Relaxed structures: CoPtPdCu

In CoPtPdCu, every Co atom was replaced by Mn, Ni or Mo. Each began in the structure of CoPtPdCu, and the atoms and the lattice relaxed within its symmetry.

CoPtPdCu (F-43m), spin-polarized, unstable to distortion according to a learned potential, relaxed in PBEsol (our DFT code):
{"group": "F-43m", "cell": {"a": 5.932}, "sites": [["Co", "4a", 0, 0, 0], ["Cu", "4b", 0, 0, 0.5], ["Pd", "4c", 0.25, 0.25, 0.25], ["Pt", "4d", 0.25, 0.25, 0.75]]}

CoPtPdCu (F-43m), spin-polarized, unstable to distortion according to a learned potential, relaxed in r2SCAN (VASP):
{"group": "F-43m", "cell": {"a": 5.976}, "sites": [["Co", "4a", 0, 0, 0], ["Cu", "4b", 0, 0, 0.5], ["Pd", "4c", 0.25, 0.25, 0.25], ["Pt", "4d", 0.25, 0.25, 0.75]]}

CoPtPdCu (F-43m), spin-polarized, unstable to distortion according to a learned potential, relaxed in HSE06 (our DFT code):
{"group": "F-43m", "cell": {"a": 6.026}, "sites": [["Co", "4a", 0, 0, 0], ["Cu", "4b", 0, 0, 0.5], ["Pd", "4c", 0.25, 0.25, 0.25], ["Pt", "4d", 0.25, 0.25, 0.75]]}

MnPtPdCu (F-43m), spin-polarized, not the ground state, relaxed in r2SCAN (VASP):
{"group": "F-43m", "cell": {"a": 6.089}, "sites": [["Cu", "4b", 0, 0, 0.5], ["Mn", "4a", 0, 0, 0], ["Pd", "4c", 0.25, 0.25, 0.25], ["Pt", "4d", 0.25, 0.25, 0.75]]}

MnPtPdCu (F-43m), spin-polarized, not the ground state, relaxed in HSE06 (our DFT code):
{"group": "F-43m", "cell": {"a": 6.131}, "sites": [["Cu", "4b", 0, 0, 0.5], ["Mn", "4a", 0, 0, 0], ["Pd", "4c", 0.25, 0.25, 0.25], ["Pt", "4d", 0.25, 0.25, 0.75]]}

NiPtPdCu (F-43m), spin-polarized, unstable to distortion according to a learned potential, relaxed in r2SCAN (VASP):
{"group": "F-43m", "cell": {"a": 5.957}, "sites": [["Cu", "4b", 0, 0, 0.5], ["Ni", "4a", 0, 0, 0], ["Pd", "4c", 0.25, 0.25, 0.25], ["Pt", "4d", 0.25, 0.25, 0.75]]}

NiPtPdCu (F-43m), spin-polarized, unstable to distortion according to a learned potential, relaxed in HSE06 (our DFT code):
{"group": "F-43m", "cell": {"a": 5.973}, "sites": [["Cu", "4b", 0, 0, 0.5], ["Ni", "4a", 0, 0, 0], ["Pd", "4c", 0.25, 0.25, 0.25], ["Pt", "4d", 0.25, 0.25, 0.75]]}

MoPtPdCu (F-43m), unstable to distortion according to a learned potential, relaxed in r2SCAN (VASP):
{"group": "F-43m", "cell": {"a": 6.16}, "sites": [["Cu", "4b", 0, 0, 0.5], ["Mo", "4a", 0, 0, 0], ["Pd", "4c", 0.25, 0.25, 0.25], ["Pt", "4d", 0.25, 0.25, 0.75]]}

MoPtPdCu (F-43m), unstable to distortion according to a learned potential, relaxed in HSE06 (our DFT code):
{"group": "F-43m", "cell": {"a": 6.144}, "sites": [["Cu", "4b", 0, 0, 0.5], ["Mo", "4a", 0, 0, 0], ["Pd", "4c", 0.25, 0.25, 0.25], ["Pt", "4d", 0.25, 0.25, 0.75]]}

MoPtPdCu (F-43m), held on the lattice of CoPtPdCu, relaxed in PBEsol (our DFT code):
{"group": "F-43m", "cell": {"a": 5.932}, "sites": [["Cu", "4b", 0, 0, 0.5], ["Mo", "4a", 0, 0, 0], ["Pd", "4c", 0.25, 0.25, 0.25], ["Pt", "4d", 0.25, 0.25, 0.75]]}

MoPtPdCu (F-43m), held on the lattice of CoPtPdCu, relaxed in r2SCAN (VASP):
{"group": "F-43m", "cell": {"a": 5.975}, "sites": [["Cu", "4b", 0, 0, 0.5], ["Mo", "4a", 0, 0, 0], ["Pd", "4c", 0.25, 0.25, 0.25], ["Pt", "4d", 0.25, 0.25, 0.75]]}

MoPtPdCu (F-43m), held on the lattice of CoPtPdCu, relaxed in HSE06 (our DFT code):
{"group": "F-43m", "cell": {"a": 6.026}, "sites": [["Cu", "4b", 0, 0, 0.5], ["Mo", "4a", 0, 0, 0], ["Pd", "4c", 0.25, 0.25, 0.25], ["Pt", "4d", 0.25, 0.25, 0.75]]}
